Relaxed structures: BaZnS2O8

One point defect at a time was put into BaZnS2O8: O vacancy (4-fold site); S vacancy; S interstitial. The perfect cell has 36 atoms. Its lattice was held, and the atoms relaxed.

BaZnS2O8 (P-3), relaxed in HSE06 (our DFT code):
{"group": "P-3", "cell": {"a": 5.0, "c": 7.601}, "sites": [["Ba", "1a", 0, 0, 0], ["O", "2d", "1/3", "2/3", 0.0724], ["O", "6g", 0.0931, 0.359, 0.326], ["S", "2d", "1/3", "2/3", 0.2671], ["Zn", "1b", 0, 0, 0.5]]}

BaZnS2O8 (P-3), relaxed in r2SCAN+D3(BJ)-ATM (our DFT code):
{"group": "P-3", "cell": {"a": 4.923, "c": 7.503}, "sites": [["Ba", "1a", 0, 0, 0], ["O", "2d", "1/3", "2/3", 0.9299], ["O", "6g", 0.0749, 0.7155, 0.6721], ["S", "2d", "1/3", "2/3", 0.7317], ["Zn", "1b", 0, 0, 0.5]]}

BaZnS2O8 (P-3), relaxed in vdW-DF-C09 (SIESTA):
{"group": "P-3", "cell": {"a": 4.809, "c": 7.445}, "sites": [["Ba", "1a", 0, 0, 0], ["O", "2d", "1/3", "2/3", 0.9383], ["O", "6g", 0.0421, 0.6834, 0.674], ["S", "2d", "1/3", "2/3", 0.7341], ["Zn", "1b", 0, 0, 0.5]]}

A neutral O vacancy (4-fold site) in BaZnS2O8 (P-3), 36-atom cell, relaxed in HSE06 (our DFT code):
{"group": "R3", "cell": {"a": 8.66, "c": 22.804}, "sites": [["Ba", "9b", 0.0007, 0.6545, 0.9988], ["O", "3a", 0, 0, 0.3085], ["O", "3a", 0, 0, 0.6412], ["O", "9b", 0.0023, 0.321, 0.0233], ["O", "9b", 0.0523, 0.8695, 0.8958], ["O", "9b", 0.0595, 0.8765, 0.5568], ["O", "9b", 0.0596, 0.8764, 0.2239], ["O", "9b", 0.1793, 0.3888, 0.4383], ["O", "9b", 0.1838, 0.3887, 0.1089], ["O", "9b", 0.1842, 0.3923, 0.7762], ["S", "3a", 0, 0, 0.2431], ["S", "3a", 0, 0, 0.5759], ["S", "3a", 0, 0, 0.9197], ["S", "9b", 0.0022, 0.3291, 0.0885], ["Zn", "9b", 0.0112, 0.6667, 0.5008]]}

A neutral O vacancy (4-fold site) in BaZnS2O8 (P-3), 36-atom cell, relaxed in PBEsol (our DFT code):
{"group": "R3", "cell": {"a": 8.569, "c": 22.48}, "sites": [["Ba", "9b", 0.0005, 0.6548, 0.3323], ["O", "3a", 0, 0, 0.6438], ["O", "3a", 0, 0, 0.9768], ["O", "9b", 0.0025, 0.3215, 0.3545], ["O", "9b", 0.0608, 0.8722, 0.2293], ["O", "9b", 0.0678, 0.8792, 0.5573], ["O", "9b", 0.0679, 0.8794, 0.8905], ["O", "9b", 0.1842, 0.3969, 0.7718], ["O", "9b", 0.1893, 0.3964, 0.442], ["O", "9b", 0.1903, 0.4009, 0.1092], ["S", "3a", 0, 0, 0.2539], ["S", "3a", 0, 0, 0.5769], ["S", "3a", 0, 0, 0.91], ["S", "9b", 0.0022, 0.3289, 0.4213], ["Zn", "9b", 0.0001, 0.6775, 0.1675]]}

A neutral O vacancy (4-fold site) in BaZnS2O8 (P-3), 36-atom cell, relaxed in r2SCAN (our DFT code):
{"group": "R3", "cell": {"a": 8.573, "c": 22.623}, "sites": [["Ba", "9b", 0.0004, 0.656, 0.999], ["O", "3a", 0, 0, 0.3088], ["O", "3a", 0, 0, 0.6418], ["O", "9b", 0.0022, 0.3222, 0.0229], ["O", "9b", 0.0624, 0.8747, 0.895], ["O", "9b", 0.0682, 0.8807, 0.2232], ["O", "9b", 0.0686, 0.8812, 0.5563], ["O", "9b", 0.1836, 0.3978, 0.4394], ["O", "9b", 0.1882, 0.3973, 0.1093], ["O", "9b", 0.1891, 0.4014, 0.7765], ["S", "3a", 0, 0, 0.2427], ["S", "3a", 0, 0, 0.5757], ["S", "3a", 0, 0, 0.9192], ["S", "9b", 0.002, 0.3293, 0.0889], ["Zn", "9b", 0.0001, 0.6769, 0.8341]]}

A neutral O vacancy (4-fold site) in BaZnS2O8 (P-3), 36-atom cell, relaxed in r2SCAN+D3(BJ)-ATM (our DFT code):
{"group": "R3", "cell": {"a": 8.527, "c": 22.51}, "sites": [["Ba", "9b", 0.0003, 0.6566, 0.6657], ["O", "3a", 0, 0, 0.3088], ["O", "3a", 0, 0, 0.9758], ["O", "9b", 0.0022, 0.3224, 0.6892], ["O", "9b", 0.0657, 0.8766, 0.5616], ["O", "9b", 0.071, 0.8822, 0.8898], ["O", "9b", 0.0717, 0.883, 0.223], ["O", "9b", 0.1849, 0.4009, 0.1062], ["O", "9b", 0.1896, 0.4003, 0.776], ["O", "9b", 0.1906, 0.4045, 0.4432], ["S", "3a", 0, 0, 0.2424], ["S", "3a", 0, 0, 0.586], ["S", "3a", 0, 0, 0.9093], ["S", "9b", 0.002, 0.3293, 0.7555], ["Zn", "9b", 0.0001, 0.6768, 0.5008]]}

A neutral O vacancy (4-fold site) in BaZnS2O8 (P-3), 36-atom cell, relaxed in vdW-DF-C09 (SIESTA):
{"group": "R3", "cell": {"a": 8.33, "c": 22.336}, "sites": [["Ba", "9b", 0.0002, 0.657, 0.334], ["O", "3a", 0, 0, 0.0217], ["O", "3a", 0, 0, 0.6882], ["O", "9b", 0.0125, 0.3437, 0.9803], ["O", "9b", 0.0874, 0.5337, 0.558], ["O", "9b", 0.0901, 0.5286, 0.2271], ["O", "9b", 0.0933, 0.5368, 0.8912], ["O", "9b", 0.1997, 0.1083, 0.1099], ["O", "9b", 0.1998, 0.1064, 0.7761], ["O", "9b", 0.2013, 0.1126, 0.4377], ["S", "3a", 0, 0, 0.0901], ["S", "3a", 0, 0, 0.4125], ["S", "3a", 0, 0, 0.7566], ["S", "9b", 0.0066, 0.3381, 0.9118], ["Zn", "9b", 0.0119, 0.6677, 0.1657]]}

A neutral S vacancy in BaZnS2O8 (P-3), 36-atom cell, spin-polarized, relaxed in HSE06 (our DFT code):
{"group": "R3", "cell": {"a": 8.66, "c": 22.804}, "sites": [["Ba", "9b", 0.0085, 0.6694, 0.6654], ["O", "3a", 0, 0, 0.3117], ["O", "3a", 0, 0, 0.6423], ["O", "3a", 0, 0, 0.9629], ["O", "9b", 0.0034, 0.3231, 0.0247], ["O", "9b", 0.0372, 0.8598, 0.2272], ["O", "9b", 0.0559, 0.899, 0.8894], ["O", "9b", 0.0597, 0.8763, 0.5578], ["O", "9b", 0.1809, 0.3881, 0.7776], ["O", "9b", 0.1819, 0.3871, 0.4388], ["O", "9b", 0.1828, 0.3891, 0.1109], ["S", "3a", 0, 0, 0.2469], ["S", "3a", 0, 0, 0.5773], ["S", "9b", 0.0012, 0.337, 0.7563], ["Zn", "9b", 0.0137, 0.6699, 0.501]]}

A neutral S vacancy in BaZnS2O8 (P-3), 36-atom cell, spin-polarized, relaxed in PBEsol (our DFT code):
{"group": "R3", "cell": {"a": 8.569, "c": 22.48}, "sites": [["Ba", "9b", 0.0095, 0.6701, 0.9986], ["O", "3a", 0, 0, 0.2996], ["O", "3a", 0, 0, 0.6467], ["O", "3a", 0, 0, 0.9775], ["O", "9b", 0.004, 0.3241, 0.3559], ["O", "9b", 0.047, 0.863, 0.5603], ["O", "9b", 0.047, 0.8908, 0.2239], ["O", "9b", 0.0687, 0.8799, 0.8911], ["O", "9b", 0.1864, 0.3966, 0.1107], ["O", "9b", 0.1873, 0.3953, 0.7719], ["O", "9b", 0.1887, 0.3973, 0.444], ["S", "3a", 0, 0, 0.5804], ["S", "3a", 0, 0, 0.911], ["S", "9b", 0.0007, 0.3373, 0.0891], ["Zn", "9b", 0.015, 0.6687, 0.8345]]}

A neutral S vacancy in BaZnS2O8 (P-3), 36-atom cell, spin-polarized, relaxed in r2SCAN (our DFT code):
{"group": "R3", "cell": {"a": 8.573, "c": 22.623}, "sites": [["Ba", "9b", 0.008, 0.6697, 0.6655], ["O", "3a", 0, 0, 0.3113], ["O", "3a", 0, 0, 0.6424], ["O", "3a", 0, 0, 0.9655], ["O", "9b", 0.0035, 0.3258, 0.0242], ["O", "9b", 0.0494, 0.8659, 0.2258], ["O", "9b", 0.0589, 0.8992, 0.8897], ["O", "9b", 0.069, 0.8812, 0.557], ["O", "9b", 0.1853, 0.3973, 0.778], ["O", "9b", 0.1867, 0.3965, 0.4399], ["O", "9b", 0.1877, 0.3983, 0.1112], ["S", "3a", 0, 0, 0.2457], ["S", "3a", 0, 0, 0.5766], ["S", "9b", 0.0003, 0.3366, 0.7567], ["Zn", "9b", 0.0144, 0.6688, 0.5012]]}

A neutral S vacancy in BaZnS2O8 (P-3), 36-atom cell, spin-polarized, relaxed in r2SCAN+D3(BJ)-ATM (our DFT code):
{"group": "R3", "cell": {"a": 8.527, "c": 22.51}, "sites": [["Ba", "9b", 0.0079, 0.6699, 0.3322], ["O", "3a", 0, 0, 0.3094], ["O", "3a", 0, 0, 0.6325], ["O", "3a", 0, 0, 0.9782], ["O", "9b", 0.0036, 0.3266, 0.6905], ["O", "9b", 0.0535, 0.8682, 0.8923], ["O", "9b", 0.0631, 0.9021, 0.5564], ["O", "9b", 0.0723, 0.8831, 0.2236], ["O", "9b", 0.1867, 0.4006, 0.4446], ["O", "9b", 0.1882, 0.3998, 0.1067], ["O", "9b", 0.1894, 0.4016, 0.7778], ["S", "3a", 0, 0, 0.2433], ["S", "3a", 0, 0, 0.9123], ["S", "9b", 0, 0.3364, 0.4233], ["Zn", "9b", 0.0144, 0.6685, 0.168]]}

A neutral S vacancy in BaZnS2O8 (P-3), 36-atom cell, spin-polarized, relaxed in vdW-DF-C09 (SIESTA):
{"group": "R3", "cell": {"a": 8.33, "c": 22.336}, "sites": [["Ba", "9b", 0.0027, 0.663, 0.0009], ["O", "3a", 0, 0, 0.0198], ["O", "3a", 0, 0, 0.3651], ["O", "3a", 0, 0, 0.6878], ["O", "9b", 0.0068, 0.3365, 0.9791], ["O", "9b", 0.0887, 0.5341, 0.5564], ["O", "9b", 0.0894, 0.5323, 0.8901], ["O", "9b", 0.0896, 0.5324, 0.2264], ["O", "9b", 0.1684, 0.0869, 0.4414], ["O", "9b", 0.1989, 0.1183, 0.1081], ["O", "9b", 0.2002, 0.1061, 0.7758], ["S", "3a", 0, 0, 0.0877], ["S", "3a", 0, 0, 0.756], ["S", "9b", 0.0004, 0.3368, 0.5775], ["Zn", "9b", 0.0168, 0.6679, 0.1648]]}

A neutral S interstitial in BaZnS2O8 (P-3), 36-atom cell, relaxed in HSE06 (our DFT code):
37
Lattice="7.4998 4.33 0 0 -8.66 0 -4.9999 0 -7.6013" pbc="T T T"
Ba 0.058 -0.044 -7.585
Ba 2.525 4.229 -7.549
Ba -2.364 -4.129 -7.417
O 2.38 -1.488 -7.225
O 0.141 -5.885 -7.016
O -2.551 -1.391 -6.907
S 2.545 -1.478 -5.762
S 0.111 -5.87 -5.538
O -3.549 -5.526 -5.457
S -2.448 -1.478 -5.427
O 2.18 -2.831 -5.285
O 1.63 -0.465 -5.207
O 1.458 -5.566 -5.053
O -0.856 -4.827 -5.138
O -1.043 -1.197 -5.09
O -0.349 1.471 -5.081
O -2.801 -2.846 -5.039
O 4.148 3.844 -4.85
Zn -2.283 -4.561 -3.761
Zn 2.533 -4.144 -3.794
Zn 0.032 -0.057 -3.779
O 0.721 -3.677 -3.032
O 3.205 1.224 -2.742
O 3.723 -2.945 -2.55
S 3.272 -0.519 -2.56
O 5.806 -4.175 -2.492
O 5.867 -1.778 -2.464
O -1.495 -3.131 -2.386
O 0.273 -1.434 -2.346
O 0.85 1.321 -2.271
O 2.337 -5.393 -2.122
S -0.064 -2.858 -2.137
S 5.126 -2.966 -2.042
S 2.143 1.848 -1.862
O 0.202 -3.117 -0.709
O 5.04 -2.975 -0.563
O 2.408 1.55 -0.463

A neutral S interstitial in BaZnS2O8 (P-3), 36-atom cell, relaxed in PBEsol (our DFT code):
37
Lattice="7.421 4.2845 0 0 -8.569 0 -4.9473 0 -7.4934" pbc="T T T"
Ba 0.03 -0.031 -7.487
Ba -4.906 -0.103 -7.431
Ba -2.359 -4.083 -7.32
O 2.368 -1.475 -7.168
O 0.115 -5.799 -6.961
O -2.491 -1.373 -6.87
S 2.519 -1.45 -5.69
S 0.094 -5.791 -5.47
O -3.47 -5.524 -5.382
S -2.416 -1.45 -5.371
O 2.064 -2.782 -5.186
O 1.643 -0.365 -5.16
O -0.844 -4.703 -5.06
O 1.468 -5.532 -4.984
O -2.835 -2.811 -4.975
O -0.993 -1.213 -5.013
O -0.415 1.46 -5.011
O 4.115 3.885 -4.829
Zn -2.282 -4.528 -3.705
Zn 2.498 -4.104 -3.744
Zn 0.081 -0.043 -3.738
O 0.695 -3.727 -2.92
O 3.187 1.153 -2.752
O 3.665 -2.876 -2.499
S 3.226 -0.639 -2.534
O -1.555 -6.028 -2.393
O 5.737 -4.168 -2.443
O -1.537 -3.065 -2.358
O 0.318 -1.416 -2.321
O 0.823 1.311 -2.244
O 2.4 -5.34 -2.101
S -0.09 -2.83 -2.077
S 5.096 -2.931 -1.977
S 2.155 1.799 -1.847
O 0.132 -3.046 -0.617
O 4.993 -2.943 -0.488
O 2.413 1.495 -0.431

A neutral S interstitial in BaZnS2O8 (P-3), 36-atom cell, relaxed in r2SCAN (our DFT code):
37
Lattice="7.4245 4.2865 0 0 -8.573 0 -4.9496 0 -7.5409" pbc="T T T"
Ba -4.909 -0.109 -7.491
Ba 0.032 -0.029 -7.531
Ba -2.358 -4.085 -7.374
O 2.395 -1.466 -7.184
O 0.114 -5.8 -6.975
O -2.488 -1.365 -6.875
S 2.528 -1.449 -5.711
S 0.093 -5.793 -5.49
O -3.472 -5.538 -5.389
S -2.417 -1.454 -5.384
O 2.063 -2.771 -5.214
O 1.66 -0.367 -5.186
O -0.833 -4.71 -5.079
O 1.461 -5.544 -5.005
O -2.842 -2.809 -5.002
O -1.002 -1.231 -5.02
O -0.416 1.469 -5.036
O 4.128 3.874 -4.835
Zn 2.491 -4.105 -3.777
Zn 0.071 -0.037 -3.762
Zn -2.298 -4.533 -3.742
O 0.693 -3.738 -2.931
O 3.182 1.16 -2.757
O -1.58 -6.049 -2.456
O 5.756 -4.172 -2.453
O 3.675 -2.923 -2.514
S 3.209 -0.609 -2.539
O -1.531 -3.069 -2.395
O 0.315 -1.436 -2.369
O 0.831 1.336 -2.269
O 2.411 -5.342 -2.128
S -0.095 -2.835 -2.111
S 5.095 -2.943 -2.011
S 2.152 1.818 -1.866
O 0.121 -3.039 -0.655
O 5.011 -2.93 -0.527
O 2.409 1.517 -0.457

A neutral S interstitial in BaZnS2O8 (P-3), 36-atom cell, relaxed in r2SCAN+D3(BJ)-ATM (our DFT code):
37
Lattice="7.3845 4.2634 0 0 -8.5269 0 -4.923 0 -7.5032" pbc="T T T"
Ba -4.877 -0.108 -7.454
Ba 0.022 -0.025 -7.495
Ba -2.356 -4.061 -7.342
O 2.391 -1.455 -7.154
O 0.106 -5.761 -6.952
O -2.465 -1.356 -6.851
S 2.515 -1.435 -5.682
S 0.088 -5.755 -5.468
O -3.442 -5.53 -5.358
S -2.401 -1.442 -5.36
O 2.02 -2.743 -5.18
O 1.667 -0.334 -5.166
O -0.82 -4.659 -5.055
O 1.46 -5.527 -4.983
O -2.849 -2.788 -4.978
O -0.986 -1.239 -4.992
O -0.439 1.468 -5.013
O 4.116 3.879 -4.821
Zn 2.471 -4.085 -3.764
Zn -2.291 -4.513 -3.726
Zn 0.083 -0.029 -3.747
O 0.681 -3.753 -2.882
O 3.166 1.133 -2.756
O 3.651 -2.91 -2.495
S 3.182 -0.639 -2.525
O -1.561 -6.018 -2.442
O 5.725 -4.162 -2.435
O -1.54 -3.044 -2.386
O 0.328 -1.437 -2.367
O 0.825 -7.184 -2.262
O 2.438 -5.315 -2.123
S -0.105 -2.823 -2.091
S 5.072 -2.931 -1.994
S 2.154 1.804 -1.862
O 0.094 -3.007 -0.63
O 4.988 -2.913 -0.511
O 2.407 1.501 -0.454

A neutral S interstitial in BaZnS2O8 (P-3), 36-atom cell, relaxed in vdW-DF-C09 (SIESTA):
37
Lattice="7.2141 4.165 0 0 -8.3301 0 -4.8094 0 -7.4455" pbc="T T T"
Ba -4.717 -0.098 -7.393
Ba -2.369 -3.995 -7.286
O 2.378 -1.429 -7.148
O 0.072 -5.609 -6.964
O -2.363 -1.317 -6.883
S 2.463 -1.403 -5.638
S 0.07 -5.597 -5.455
S -2.323 -1.383 -5.353
O -3.284 -5.592 -5.297
O 1.728 -0.162 -5.168
O 1.758 -2.651 -5.126
O 1.494 -5.499 -4.968
O -0.739 -4.384 -5.034
O -2.898 -2.706 -4.967
O -0.868 -1.292 -4.968
O -0.595 1.466 -4.971
O -3.123 -0.211 -4.853
Zn 2.372 -3.979 -3.767
Zn -2.217 -4.434 -3.692
Zn 0.148 0.013 -3.733
O 3.043 1.062 -2.919
O 0.577 -3.858 -2.719
S 3.075 -0.765 -2.549
O 5.573 -4.153 -2.374
O 3.497 -2.818 -2.393
O 0.428 -1.43 -2.365
O -1.468 -5.849 -2.307
O 5.586 1.283 -2.346
O 0.751 -6.926 -2.23
O 2.582 -5.151 -2.126
S -0.155 -2.773 -2.02
S 4.97 -2.886 -1.885
S 2.168 1.762 -1.904
O 0.003 -2.881 -0.512
O 2.448 1.421 -0.474
O 4.872 -2.881 -0.378
Ba 4.801 -0.032 0
